Relaxed structures: BaRh4O8

In BaRh4O8, one O atom in 16 (site 1 of 2) was replaced by P, S or Se. All runs used one cell of 26 atoms, in which the atoms and the lattice relaxed.

BaRh4O8 (R-3m), relaxed in r2SCAN:
{"group": "R-3m", "cell": {"a": 6.132, "c": 18.284}, "sites": [["Ba", "3a", 0, 0, 0], ["O", "6c", 0, 0, 0.2165], ["O", "18h", 0.0015, 0.5007, 0.2209], ["Rh", "3b", 0, 0, 0.5], ["Rh", "9d", 0, 0.5, 0.5]]}

BaRh4O8 (R-3m), relaxed in PBEsol:
{"group": "R-3m", "cell": {"a": 6.131, "c": 17.902}, "sites": [["Ba", "3a", 0, 0, 0], ["O", "6c", 0, 0, 0.2164], ["O", "18h", 0.0022, 0.5011, 0.2212], ["Rh", "3b", 0, 0, 0.5], ["Rh", "9d", 0, 0.5, 0.5]]}

BaRh4O8 (R-3m), relaxed in r2SCAN+rVV10:
{"group": "R-3m", "cell": {"a": 6.117, "c": 18.11}, "sites": [["Ba", "3a", 0, 0, 0], ["O", "6c", 0, 0, 0.2174], ["O", "18h", 0.002, 0.501, 0.2214], ["Rh", "3b", 0, 0, 0.5], ["Rh", "9d", 0, 0.5, 0.5]]}

P substituting for O (site 1 of 2) in BaRh4O8 (R-3m), 1 in 16, relaxed in r2SCAN:
{"group": "R3m", "cell": {"a": 6.114, "c": 36.829}, "sites": [["Ba", "3a", 0, 0, 0.4993], ["Ba", "3a", 0, 0, 0.9978], ["O", "3a", 0, 0, 0.3928], ["O", "3a", 0, 0, 0.6089], ["O", "3a", 0, 0, 0.8921], ["O", "9b", 0.0016, 0.5008, 0.8883], ["O", "9b", 0.1673, 0.3346, 0.7213], ["O", "9b", 0.1676, 0.3353, 0.9426], ["O", "9b", 0.1685, 0.337, 0.4434], ["P", "3a", 0, 0, 0.1265], ["Rh", "3a", 0, 0, 0.2488], ["Rh", "3a", 0, 0, 0.7486], ["Rh", "9b", 0.0025, 0.5013, 0.2491], ["Rh", "9b", 0.0138, 0.5069, 0.7504]]}

P substituting for O (site 1 of 2) in BaRh4O8 (R-3m), 1 in 16, relaxed in PBEsol:
{"group": "R3m", "cell": {"a": 6.111, "c": 36.05}, "sites": [["Ba", "3a", 0, 0, 0.4991], ["Ba", "3a", 0, 0, 0.998], ["O", "3a", 0, 0, 0.3926], ["O", "3a", 0, 0, 0.6089], ["O", "3a", 0, 0, 0.8922], ["O", "9b", 0.0002, 0.5001, 0.3878], ["O", "9b", 0.0025, 0.5012, 0.8882], ["O", "9b", 0.1679, 0.3357, 0.9427], ["O", "9b", 0.1688, 0.3377, 0.4434], ["P", "3a", 0, 0, 0.1271], ["Rh", "3a", 0, 0, 0.2488], ["Rh", "3a", 0, 0, 0.7486], ["Rh", "9b", 0.0025, 0.5013, 0.2491], ["Rh", "9b", 0.0133, 0.5067, 0.7504]]}

P substituting for O (site 1 of 2) in BaRh4O8 (R-3m), 1 in 16, relaxed in r2SCAN+rVV10:
{"group": "R3m", "cell": {"a": 6.097, "c": 36.475}, "sites": [["Ba", "3a", 0, 0, 0.0022], ["Ba", "3a", 0, 0, 0.5007], ["O", "3a", 0, 0, 0.1084], ["O", "3a", 0, 0, 0.3907], ["O", "3a", 0, 0, 0.6074], ["O", "9b", 0.0008, 0.5004, 0.6123], ["O", "9b", 0.0024, 0.5012, 0.3906], ["O", "9b", 0.0042, 0.5021, 0.8896], ["O", "9b", 0.1678, 0.3356, 0.4454], ["P", "3a", 0, 0, 0.8728], ["Rh", "3a", 0, 0, 0.2513], ["Rh", "3a", 0, 0, 0.7513], ["Rh", "9b", 0.168, 0.336, 0.0843], ["Rh", "9b", 0.1737, 0.3474, 0.5829]]}

S substituting for O (site 1 of 2) in BaRh4O8 (R-3m), 1 in 16, relaxed in r2SCAN:
{"group": "R3m", "cell": {"a": 6.156, "c": 36.473}, "sites": [["Ba", "3a", 0, 0, 0.4995], ["Ba", "3a", 0, 0, 0.9994], ["O", "3a", 0, 0, 0.3897], ["O", "3a", 0, 0, 0.609], ["O", "3a", 0, 0, 0.8926], ["O", "9b", 0.0006, 0.5003, 0.1091], ["O", "9b", 0.0015, 0.5007, 0.3889], ["O", "9b", 0.0015, 0.5008, 0.8889], ["O", "9b", 0.1676, 0.3351, 0.943], ["Rh", "3a", 0, 0, 0.2494], ["Rh", "3a", 0, 0, 0.749], ["Rh", "9b", 0.0002, 0.5001, 0.7497], ["Rh", "9b", 0.0021, 0.501, 0.2496], ["S", "3a", 0, 0, 0.1236]]}

S substituting for O (site 1 of 2) in BaRh4O8 (R-3m), 1 in 16, relaxed in PBEsol:
{"group": "R3m", "cell": {"a": 6.154, "c": 35.707}, "sites": [["Ba", "3a", 0, 0, 0.0006], ["Ba", "3a", 0, 0, 0.5005], ["O", "3a", 0, 0, 0.1073], ["O", "3a", 0, 0, 0.391], ["O", "3a", 0, 0, 0.6104], ["O", "9b", 0.0003, 0.5002, 0.8907], ["O", "9b", 0.0023, 0.5011, 0.3902], ["O", "9b", 0.1678, 0.3355, 0.9446], ["O", "9b", 0.1678, 0.3357, 0.4446], ["Rh", "3a", 0, 0, 0.2509], ["Rh", "3a", 0, 0, 0.7506], ["Rh", "9b", 0.1668, 0.3336, 0.5836], ["Rh", "9b", 0.1678, 0.3355, 0.0837], ["S", "3a", 0, 0, 0.8763]]}

S substituting for O (site 1 of 2) in BaRh4O8 (R-3m), 1 in 16, relaxed in r2SCAN+rVV10:
{"group": "R3m", "cell": {"a": 6.139, "c": 36.113}, "sites": [["Ba", "3a", 0, 0, 0.0006], ["Ba", "3a", 0, 0, 0.5005], ["O", "3a", 0, 0, 0.1079], ["O", "3a", 0, 0, 0.3905], ["O", "3a", 0, 0, 0.6105], ["O", "9b", 0.0001, 0.5001, 0.8906], ["O", "9b", 0.0023, 0.5011, 0.3901], ["O", "9b", 0.1677, 0.3353, 0.9447], ["O", "9b", 0.1677, 0.3354, 0.4447], ["Rh", "3a", 0, 0, 0.251], ["Rh", "3a", 0, 0, 0.7507], ["Rh", "9b", 0.167, 0.334, 0.5836], ["Rh", "9b", 0.1678, 0.3355, 0.0838], ["S", "3a", 0, 0, 0.8756]]}

Se substituting for O (site 1 of 2) in BaRh4O8 (R-3m), 1 in 16, relaxed in r2SCAN:
{"group": "R3m", "cell": {"a": 6.159, "c": 36.47}, "sites": [["Ba", "3a", 0, 0, 0.0008], ["Ba", "3a", 0, 0, 0.5007], ["O", "3a", 0, 0, 0.1076], ["O", "3a", 0, 0, 0.3912], ["O", "3a", 0, 0, 0.6106], ["O", "9b", 0.0018, 0.5009, 0.3905], ["O", "9b", 0.167, 0.334, 0.2245], ["O", "9b", 0.1673, 0.3345, 0.9446], ["O", "9b", 0.1675, 0.3349, 0.4445], ["Rh", "3a", 0, 0, 0.2512], ["Rh", "3a", 0, 0, 0.7508], ["Rh", "9b", 0.1668, 0.3336, 0.5839], ["Rh", "9b", 0.1677, 0.3353, 0.0839], ["Se", "3a", 0, 0, 0.871]]}

Se substituting for O (site 1 of 2) in BaRh4O8 (R-3m), 1 in 16, relaxed in PBEsol:
{"group": "R3m", "cell": {"a": 6.152, "c": 35.716}, "sites": [["Ba", "3a", 0, 0, 0.0007], ["Ba", "3a", 0, 0, 0.5009], ["O", "3a", 0, 0, 0.1076], ["O", "3a", 0, 0, 0.3912], ["O", "3a", 0, 0, 0.6106], ["O", "9b", 0.0008, 0.5004, 0.8909], ["O", "9b", 0.0022, 0.5011, 0.3904], ["O", "9b", 0.1677, 0.3354, 0.9448], ["O", "9b", 0.168, 0.3359, 0.4448], ["Rh", "3a", 0, 0, 0.2512], ["Rh", "3a", 0, 0, 0.7508], ["Rh", "9b", 0.1671, 0.3343, 0.5839], ["Rh", "9b", 0.1677, 0.3354, 0.084], ["Se", "3a", 0, 0, 0.8705]]}

Se substituting for O (site 1 of 2) in BaRh4O8 (R-3m), 1 in 16, relaxed in r2SCAN+rVV10:
{"group": "R3m", "cell": {"a": 6.139, "c": 36.107}, "sites": [["Ba", "3a", 0, 0, 0.0008], ["Ba", "3a", 0, 0, 0.5008], ["O", "3a", 0, 0, 0.1081], ["O", "3a", 0, 0, 0.3907], ["O", "3a", 0, 0, 0.6108], ["O", "9b", 0.0003, 0.5002, 0.8908], ["O", "9b", 0.0022, 0.5011, 0.3903], ["O", "9b", 0.1676, 0.3352, 0.945], ["O", "9b", 0.1678, 0.3356, 0.4449], ["Rh", "3a", 0, 0, 0.2512], ["Rh", "3a", 0, 0, 0.7509], ["Rh", "9b", 0.1672, 0.3344, 0.5839], ["Rh", "9b", 0.1678, 0.3355, 0.084], ["Se", "3a", 0, 0, 0.8701]]}
